Crystal record: LuSc3In2N6 (P3m1)

This crystal was modelled from YSc3In2N6 (P3m1; itself made from ScN by substitution) by replacing Y by Lu.

How was it computed?
Structure relaxed by PBEsol in our DFT code. Relaxed separately: the hybrid HSE06 (our DFT code) and the machine-learned potential PET-OMat-S.

Computing times, on virtual CPUs of a shared AMD EPYC server
Method | k-points | One run
PBEsol (our DFT code) | 11×11×2 | 63 s on 1 CPU
r2SCAN (VASP) | 11×11×2 | not given
HSE06 (our DFT code) | 10×10×2 | 2.2 min on 6 CPUs
PET-OMat-S | n/a | under 1 s on 1 CPU
One run is the wall time to compute the 12-atom cell from scratch, at fixed geometry with those k-points, plus any analysis of its bands, orbitals and charges, which differs between methods.

What does the calculation predict?
Band gap (eV): PBEsol gives 0.38, HSE06 gives 1.50
Formation energy (eV/atom): PBEsol gives −1.279, HSE06 gives −1.252, PET-OMat-S gives −1.207
Volume per atom (Å³): PBEsol gives 11.93, HSE06 gives 12.06, PET-OMat-S gives 12.34
Bulk modulus (GPa): PET-OMat-S gives 181
Harmonic-mean electron mass (m_e): PBEsol gives 0.319, HSE06 gives 0.393
Harmonic-mean hole mass (m_e): PBEsol gives 0.41, HSE06 gives 0.39

In PBEsol the gap is indirect; the valence edge is mainly N p; the conduction edge is mainly Sc d.

What is known of its stability?
At 0 K, PET-OMat-S finds no imaginary vibration in a supercell of 48 atoms.

Where are the atoms?
The crystal is trigonal (P3m1). Its primitive cell in extended XYZ format, in Å:
12
Lattice="1.6199 0 2.8057 -3.2398 0 0 0 -15.7489 0" pbc="T T T"
N 0 -1.167 1.87
N 0 -3.886 0
N -1.62 -6.599 0.935
N 0 -9.304 1.87
N 0 -11.859 0
N -1.62 -14.41 0.935
Sc 0 -15.696 0
Sc -1.62 -10.591 0.935
Sc 0 -13.14 1.87
Lu 0 -7.934 0
In -1.62 -2.534 0.935
In 0 -5.248 1.87

Lu has 6 N at 2.30 to 2.32 Å; Sc has 6 N at 2.23 to 2.27 Å; In has 6 N at 2.31 to 2.32 Å.